Monoclinic Mg3Hg3Se5Te from first principles

Mg3Hg3Se5Te was built from Pb3Sn3Se5Te (C2/m; itself made from PbSe by substitution) by replacing Pb by Zn, then replacing Sn by Hg, then replacing Zn by Mg.

VASP relaxed the cell in r2SCAN, with PBE PAW potentials (Mg, Se, Te, Hg), a 500 eV cutoff, Gaussian smearing of 0.1 eV. That geometry also served for the hybrid HSE06 (VASP). A copy was also relaxed with PBEsol (VASP) and the machine-learned potential MACE-MPA-0.

Computing times, on virtual CPUs of a shared Intel Xeon server
Method | k-points | One run
r2SCAN (VASP) | 7×7×5 | 5.2 min on 16 CPUs
PBEsol (VASP) | 7×7×5 | 2.7 min on 4 CPUs
HSE06 (VASP) | 6×6×6 | 80 min on 16 CPUs
MACE-MPA-0 | n/a | under 1 s on 1 CPU
One run is the wall time to compute the 12-atom cell from scratch, at fixed geometry with those k-points, plus any analysis of its bands, orbitals and charges, which differs between methods. HSE06 (VASP) takes its exact exchange from every second k-point along each axis.

A machine-learned potential finds that this structure, once disturbed, distorts and gains at least 17 meV per atom. HSE06 tends to make a metal's bands too wide and its moments too large, so a GGA is often nearer to measurement. The density of states is a broadened average over interpolated bands, and can be 20% or more from the value at the Fermi level itself.

Property | r2SCAN | HSE06 | PBEsol | MACE-MPA-0
Formation energy (eV/atom) | −0.679 | n/a | −0.594 | −0.563
Volume per atom (Å³) | 23.31 | n/a | 22.70 | 24.04
Bulk modulus (GPa) | n/a | n/a | n/a | 51
Density of states within 0.4 eV of E_F (states/eV per atom) | 0.22 | 0.17 | 0.25 | n/a

It has no band gap in r2SCAN. It has none in HSE06 either.

At 0 K, MACE-MPA-0 finds no imaginary vibration at the zone centre.

The crystal is monoclinic (C2/m). Its primitive cell in extended XYZ format, in Å:
12
Lattice="6.3435 -2.8751 0.0312 6.3435 2.8751 0.0312 -2.5014 0 7.6547" pbc="T T T"
Se 1.303 0 2.555
Se 5.093 0 3.859
Se 8.882 0 5.162
Se 0.017 0 6.329
Se 10.168 0 1.388
Hg 6.445 0 6.395
Hg 3.741 0 1.322
Hg -1.251 0 3.827
Te 6.344 0 0.031
Mg 0 0 0
Mg 7.671 0 2.733
Mg 2.514 0 4.984